Relaxed structures: PdGe

Films of PdGe with (110) faces were cut to different thicknesses. Each has the bulk's composition, and bare surfaces. The in-plane lattice was held at the bulk's, and all atoms relaxed.

The (110) surface of PdGe (Pnma), 4.5 Å film, relaxed in r2SCAN:
12
Lattice="6.7727 0 0 0 6.2747 0 0 0 17.1403" pbc="T T F"
Ge 2.777 3.347 6.72
Pd 1.696 1.289 7.311
Ge 4.068 0.509 7.409
Pd 4.82 4.397 7.448
Ge 6.761 5.899 7.845
Pd 2.272 5.073 8.466
Pd 5.862 1.935 8.675
Ge 1.373 2.762 9.295
Pd 3.314 1.259 9.692
Ge 4.067 3.647 9.731
Pd 6.439 4.426 9.829
Ge 5.357 0.21 10.42

The (110) surface of PdGe (Pnma), 4.5 Å film, relaxed in PBEsol:
12
Lattice="6.7388 0 0 0 6.2054 0 0 0 17.1403" pbc="T T F"
Ge 2.811 3.291 6.746
Pd 1.664 1.272 7.294
Ge 4.039 0.52 7.393
Pd 4.823 4.352 7.46
Ge 0.005 5.822 7.86
Pd 2.286 5.03 8.501
Pd 5.807 1.928 8.639
Ge 1.349 2.719 9.281
Pd 3.27 1.25 9.68
Ge 4.054 3.623 9.748
Pd 6.43 4.375 9.846
Ge 5.283 0.189 10.394

The (110) surface of PdGe (Pnma), 6.1 Å film, relaxed in r2SCAN:
16
Lattice="6.7727 0 0 0 6.2747 0 0 0 18.6538" pbc="T T F"
Ge 3.48 2.73 6.548
Pd 1.772 1.106 7.204
Ge 4.1 0.356 7.623
Pd 4.887 4.327 7.572
Ge 0.026 5.825 7.855
Pd 5.869 1.855 8.644
Pd 2.352 5.086 8.706
Ge 1.452 2.807 8.858
Ge 4.246 3.468 9.796
Pd 3.345 1.188 9.948
Pd 6.601 4.42 10.01
Ge 5.671 0.45 10.799
Ge 1.597 5.919 11.03
Pd 0.81 1.948 11.082
Pd 3.926 5.168 11.45
Ge 2.217 3.545 12.106

The (110) surface of PdGe (Pnma), 6.1 Å film, relaxed in PBEsol:
16
Lattice="6.7388 0 0 0 6.2054 0 0 0 18.6538" pbc="T T F"
Ge 3.318 2.855 6.582
Pd 1.777 1.084 7.193
Ge 4.097 0.389 7.618
Pd 4.886 4.283 7.598
Ge 0.063 5.747 7.873
Pd 5.856 1.844 8.638
Pd 2.375 5.031 8.706
Ge 1.442 2.783 8.85
Ge 4.227 3.422 9.804
Pd 3.294 1.174 9.948
Pd 6.552 4.361 10.016
Ge 5.606 0.459 10.781
Ge 1.572 5.817 11.036
Pd 0.783 1.922 11.056
Pd 3.892 5.121 11.46
Ge 2.351 3.35 12.071

The (110) surface of PdGe (Pnma), 7.6 Å film, relaxed in r2SCAN:
20
Lattice="6.7727 0 0 0 6.2747 0 0 0 20.1673" pbc="T T F"
Ge 2.952 3.229 6.74
Pd 1.743 1.212 7.27
Pd 4.9 4.453 7.417
Ge 4.076 0.516 7.587
Ge 0.053 5.858 7.909
Pd 5.867 1.959 8.605
Pd 2.399 5.125 8.672
Ge 1.481 2.758 9.116
Ge 4.215 3.569 9.625
Pd 3.385 1.246 10.086
Pd 6.648 4.383 10.081
Ge 5.818 0.432 10.542
Ge 1.78 5.895 11.052
Pd 0.862 1.988 11.495
Pd 4.166 5.097 11.563
Ge 3.208 2.721 12.259
Ge 5.957 3.653 12.58
Pd 5.133 1.316 12.75
Pd 1.518 4.349 12.897
Ge 0.309 0.092 13.427

The (110) surface of PdGe (Pnma), 7.6 Å film, relaxed in PBEsol:
20
Lattice="6.7388 0 0 0 6.2054 0 0 0 20.1673" pbc="T T F"
Ge 2.924 3.223 6.78
Pd 1.733 1.2 7.284
Pd 4.907 4.388 7.432
Ge 4.073 0.516 7.549
Ge 0.074 5.773 7.94
Pd 5.849 1.951 8.583
Pd 2.405 5.066 8.659
Ge 1.465 2.722 9.141
Ge 4.207 3.538 9.645
Pd 3.372 1.218 10.037
Pd 6.612 4.321 10.13
Ge 5.776 0.435 10.522
Ge 1.78 5.824 11.026
Pd 0.84 1.964 11.508
Pd 4.134 5.054 11.585
Ge 3.17 2.67 12.227
Ge 5.91 3.619 12.618
Pd 5.077 1.285 12.736
Pd 1.511 4.303 12.883
Ge 0.32 0.121 13.387

The (110) surface of PdGe (Pnma), 9.1 Å film, relaxed in r2SCAN:
24
Lattice="6.7727 0 0 0 6.2747 0 0 0 21.6808" pbc="T T F"
Ge 3.029 3.033 6.749
Pd 1.724 1.091 7.301
Pd 4.915 4.371 7.335
Ge 4.076 0.407 7.616
Ge 0.029 5.764 7.941
Pd 5.857 1.888 8.599
Pd 2.422 5.03 8.724
Ge 1.446 2.688 9.089
Ge 4.276 3.554 9.588
Pd 3.371 1.189 10.068
Pd 6.658 4.331 10.117
Ge 5.849 0.439 10.62
Ge 1.747 5.836 11.061
Pd 0.939 1.944 11.564
Pd 4.226 5.086 11.613
Ge 3.32 2.72 12.092
Ge 6.151 3.586 12.592
Pd 5.174 1.245 12.957
Pd 1.74 4.386 13.082
Ge 0.795 0.511 13.74
Ge 3.52 5.868 14.065
Pd 2.682 1.903 14.346
Pd 5.873 5.184 14.38
Ge 4.567 3.241 14.931

The (110) surface of PdGe (Pnma), 9.1 Å film, relaxed in PBEsol:
24
Lattice="6.7388 0 0 0 6.2054 0 0 0 21.6808" pbc="T T F"
Ge 2.96 3.091 6.795
Pd 1.731 1.093 7.307
Pd 4.922 4.315 7.359
Ge 4.079 0.425 7.589
Ge 0.059 5.696 7.96
Pd 5.846 1.88 8.589
Pd 2.424 4.982 8.701
Ge 1.445 2.651 9.119
Ge 4.258 3.519 9.603
Pd 3.367 1.159 10.048
Pd 6.62 4.278 10.123
Ge 5.815 0.447 10.62
Ge 1.744 5.758 11.061
Pd 0.939 1.928 11.557
Pd 4.191 5.046 11.633
Ge 3.3 2.687 12.078
Ge 6.114 3.554 12.562
Pd 5.134 1.224 12.979
Pd 1.712 4.326 13.092
Ge 0.76 0.51 13.721
Ge 3.48 5.78 14.092
Pd 2.636 1.89 14.321
Pd 5.828 5.113 14.374
Ge 4.599 3.114 14.886
